Relaxed structures: Fe4PtPdNi2

In Fe4PtPdNi2 at 10 GPa, every Fe atom was replaced by Cr, Mn or Co. Each began in the structure of Fe4PtPdNi2, and the atoms and the lattice relaxed at 10 GPa within its symmetry.

Fe4PtPdNi2 (Cmmm), at 10 GPa, spin-polarized, relaxed in r2SCAN:
{"group": "Cmmm", "cell": {"a": 5.206, "b": 10.306, "c": 3.573}, "sites": [["Fe", "8p", 0.2496, 0.3663, 0], ["Ni", "4j", 0, 0.2502, 0.5], ["Pd", "2c", 0, 0.5, 0.5], ["Pt", "2d", 0, 0, 0.5]]}

Fe4PtPdNi2 (Cmmm), at 10 GPa, spin-polarized, relaxed in HSE06:
{"group": "Cmmm", "cell": {"a": 5.388, "b": 10.399, "c": 3.513}, "sites": [["Fe", "8p", 0.2499, 0.363, 0], ["Ni", "4j", 0, 0.2503, 0.5], ["Pd", "2c", 0, 0.5, 0.5], ["Pt", "2d", 0, 0, 0.5]]}

Cr4PtPdNi2 (Cmmm), at 10 GPa, relaxed in PBEsol:
{"group": "Cmmm", "cell": {"a": 5.033, "b": 9.955, "c": 3.679}, "sites": [["Cr", "8p", 0.2422, 0.1385, 0], ["Ni", "4j", 0, 0.25, 0.5], ["Pd", "2c", 0, 0.5, 0.5], ["Pt", "2d", 0, 0, 0.5]]}

Cr4PtPdNi2 (Cmmm), at 10 GPa, relaxed in r2SCAN:
{"group": "Cmmm", "cell": {"a": 5.043, "b": 9.981, "c": 3.711}, "sites": [["Cr", "8p", 0.239, 0.1388, 0], ["Ni", "4j", 0, 0.2502, 0.5], ["Pd", "2c", 0, 0.5, 0.5], ["Pt", "2d", 0, 0, 0.5]]}

Cr4PtPdNi2 (Cmmm), at 10 GPa, relaxed in HSE06:
{"group": "Cmmm", "cell": {"a": 5.018, "b": 9.9, "c": 3.728}, "sites": [["Cr", "8p", 0.2304, 0.1403, 0], ["Ni", "4j", 0, 0.2508, 0.5], ["Pd", "2c", 0, 0.5, 0.5], ["Pt", "2d", 0, 0, 0.5]]}

Mn4PtPdNi2 (Cmmm), at 10 GPa, spin-polarized, relaxed in PBEsol:
{"group": "Cmmm", "cell": {"a": 5.087, "b": 10.047, "c": 3.564}, "sites": [["Mn", "8p", 0.2494, 0.1351, 0], ["Ni", "4j", 0, 0.2501, 0.5], ["Pd", "2c", 0, 0.5, 0.5], ["Pt", "2d", 0, 0, 0.5]]}

Co4PtPdNi2 (Cmmm), at 10 GPa, spin-polarized, relaxed in PBEsol:
{"group": "Cmmm", "cell": {"a": 5.064, "b": 10.043, "c": 3.531}, "sites": [["Co", "8p", 0.2494, 0.135, 0], ["Ni", "4j", 0, 0.2493, 0.5], ["Pd", "2c", 0, 0.5, 0.5], ["Pt", "2d", 0, 0, 0.5]]}

Co4PtPdNi2 (Cmmm), at 10 GPa, spin-polarized, relaxed in r2SCAN:
{"group": "Cmmm", "cell": {"a": 5.084, "b": 10.078, "c": 3.592}, "sites": [["Co", "8p", 0.2488, 0.1347, 0], ["Ni", "4j", 0, 0.2504, 0.5], ["Pd", "2c", 0, 0.5, 0.5], ["Pt", "2d", 0, 0, 0.5]]}
